Relaxed structures: AuAl2

In AuAl2, a fraction x of the Al atoms was replaced by Ga. Every composition used one cell of 12 atoms with 8 of these sites, and the atoms and the lattice relaxed.

Au4Al5Ga3 (P-43m), relaxed in r2SCAN (VASP):
{"group": "P-43m", "cell": {"a": 6.022}, "sites": [["Al", "1a", 0, 0, 0], ["Al", "1b", 0.5, 0.5, 0.5], ["Al", "3d", 0, 0, 0.5], ["Au", "4e", 0.2473, 0.2473, 0.2473], ["Ga", "3c", 0, 0.5, 0.5]]}

Au4Al5Ga3 (P-43m), relaxed in PBEsol (VASP):
{"group": "P-43m", "cell": {"a": 6.014}, "sites": [["Al", "1a", 0, 0, 0], ["Al", "1b", 0.5, 0.5, 0.5], ["Al", "3d", 0, 0, 0.5], ["Au", "4e", 0.2475, 0.2475, 0.2475], ["Ga", "3c", 0, 0.5, 0.5]]}

AuAlGa (F-43m), relaxed in r2SCAN (VASP):
{"group": "F-43m", "cell": {"a": 6.027}, "sites": [["Al", "4c", 0.25, 0.25, 0.25], ["Au", "4a", 0, 0, 0], ["Ga", "4d", 0.25, 0.25, 0.75]]}

Au2AlGa3 (Pn-3m), relaxed in r2SCAN (VASP):
{"group": "Pn-3m", "origin": 2, "cell": {"a": 6.051}, "sites": [["Al", "2a", 0.25, 0.25, 0.25], ["Au", "4c", 0, 0, 0.5], ["Ga", "6d", 0.25, 0.25, 0.75]]}

Au2AlGa3 (Pn-3m), relaxed in PBEsol (VASP):
{"group": "Pn-3m", "origin": 2, "cell": {"a": 6.044}, "sites": [["Al", "2a", 0.25, 0.25, 0.25], ["Au", "4c", 0, 0, 0.5], ["Ga", "6d", 0.25, 0.25, 0.75]]}

AuGa2 (Fm-3m), relaxed in r2SCAN (VASP):
{"group": "Fm-3m", "cell": {"a": 6.105}, "sites": [["Au", "4a", 0, 0, 0], ["Ga", "8c", 0.25, 0.25, 0.25]]}
